Trigonal Zr2CO from first principles

Zr2CO was derived from Ti2CO (R3m) by replacing Ti by Zr.

How was it computed?
The geometry is from r2SCAN (our DFT code, 500 eV cutoff) under symmetry constraints. Values from PBEsol (our DFT code) follow a separate relaxation.

Computing times, on virtual CPUs of a shared AMD EPYC server
Method | k-points | One run
r2SCAN (our DFT code) | 13×13×13 | 32 s on 1 CPU
PBEsol (our DFT code) | 13×13×13 | 22 s on 1 CPU
OFR2 (VASP) | 13×13×13 | not given
revTPSS (VASP) | 13×13×13 | not given
HSEsol (our DFT code) | 7×7×7 | 34 s on 2 CPUs
HSE06 (VASP) | 12×12×12 | not given
One run is the wall time to compute the 4-atom cell from scratch, at fixed geometry with those k-points, plus any analysis of its bands, orbitals and charges, which differs between methods. HSE06 (VASP) takes its exact exchange from every second k-point along each axis.

The formation energy's elemental references include diamond-cubic C. The plasma energy is the unscreened one, from the bands' slopes on the Fermi surface, which was sampled on a fine grid of its own, and not on the k-mesh. It is not the plasmon's energy, which is shifted by transitions between bands. Among metals that have been measured, Drude fits to optical data mostly come within 10% of such values for simple and noble metals. They are up to about 40% lower for transition metals and their compounds, and lower still for strongly correlated ones. The mean over directions is a root mean square. The resistivity is only the part that phonons cause in a perfect, ordered crystal, by the Boltzmann equation with harmonic phonons and no thermal expansion. In tests, half of 74 compounds measured 1.1 to 2 times r2SCAN's value, or 1.2 to 2.1 times PBEsol's, in part from their defects. A quarter measured more, carbides often several times as much, and a few about a third less than was computed. Oxides are less sure: in IrO₂, both functionals give only about a quarter of a clean crystal's value. The mean over directions is the inverse of the mean conductivity, and is near a polycrystal's value.

What does the calculation predict?
Property | r2SCAN | PBEsol
Formation energy (eV/atom) | −1.946 | −1.839
Volume per atom (Å³) | 12.80 | 12.48
Resistivity from phonons at 300 K (mean over directions), in μΩ cm | n/a | 28.5
Drude plasma energy (mean over directions), in eV | 2.06 | 2.62

It has no band gap in r2SCAN, and the states at the Fermi level are mainly Zr d. It has none in HSE06 either.

What is known of its stability?
At 0 K, r2SCAN finds no imaginary vibration in a supercell of 500 atoms.

Where are the atoms?
The crystal is trigonal (R3m). Its primitive cell in fractional coordinates:
a, b, c = 3.225, 3.225, 5.979 Å; α, β, γ = 105.65°, 105.65°, 60°
C 0.4111 0.4111 0.2334
O 0.2384 0.2384 0.7152
Zr 0.9995 0.9995 0.9984
Zr 0.8163 0.8163 0.4489